Relaxed structures: SnS2

Films of SnS2 with (001) faces were cut to different thicknesses. Each has the bulk's composition, and bare surfaces. The in-plane lattice was held at the bulk's, and all atoms relaxed.

SnS2 (Fd-3m), relaxed in PBEsol (VASP):
{"group": "Fd-3m", "origin": 2, "cell": {"a": 10.354}, "sites": [["S", "32e", 0.0016, 0.0016, 0.2484], ["Sn", "16c", 0, 0, 0]]}

The (001) surface of SnS2 (Fd-3m), 5.2 Å film, relaxed in PBEsol (VASP):
12
Lattice="7.3212 0 0 0 7.3212 0 0 0 15.6214" pbc="T T F"
S 1.752 3.661 6.343
S 5.57 3.661 6.343
S 1.698 0 6.386
S 5.623 0 6.386
Sn 0 1.987 6.75
Sn 0 5.334 6.75
Sn 1.987 0 8.872
Sn 5.334 0 8.872
S 0 1.698 9.235
S 0 5.623 9.235
S 3.661 1.752 9.278
S 3.661 5.57 9.278

The (001) surface of SnS2 (Fd-3m), 7.8 Å film, relaxed in PBEsol (VASP):
18
Lattice="7.3212 0 0 0 7.3212 0 0 0 18.2098" pbc="T T F"
S 1.738 3.661 6.284
S 5.583 3.661 6.284
S 1.704 0 6.523
S 5.617 0 6.523
Sn 0 1.976 6.737
Sn 0 5.345 6.737
S 3.661 1.813 8.974
S 3.661 5.508 8.974
Sn 1.83 0 9.105
Sn 5.491 0 9.105
S 0 1.813 9.236
S 0 5.508 9.236
Sn 3.661 1.976 11.473
Sn 3.661 5.345 11.473
S 1.956 0 11.687
S 5.365 0 11.687
S 1.923 3.661 11.926
S 5.399 3.661 11.926

The (001) surface of SnS2 (Fd-3m), 10.4 Å film, relaxed in PBEsol (VASP):
24
Lattice="7.3212 0 0 0 7.3212 0 0 0 20.7982" pbc="T T F"
S 1.739 3.661 6.274
S 5.583 3.661 6.274
S 1.712 0 6.52
S 5.61 0 6.52
Sn 0 1.975 6.724
Sn 0 5.347 6.724
Sn 1.847 0 9.103
Sn 5.474 0 9.103
S 3.661 1.807 9.101
S 3.661 5.515 9.101
S 0 1.802 9.213
S 0 5.519 9.213
S 1.859 3.661 11.585
S 5.463 3.661 11.585
S 1.854 0 11.697
S 5.467 0 11.697
Sn 3.661 1.813 11.695
Sn 3.661 5.508 11.695
Sn 1.686 3.661 14.074
Sn 5.635 3.661 14.074
S 3.661 1.949 14.278
S 3.661 5.372 14.278
S 0 1.922 14.524
S 0 5.399 14.524
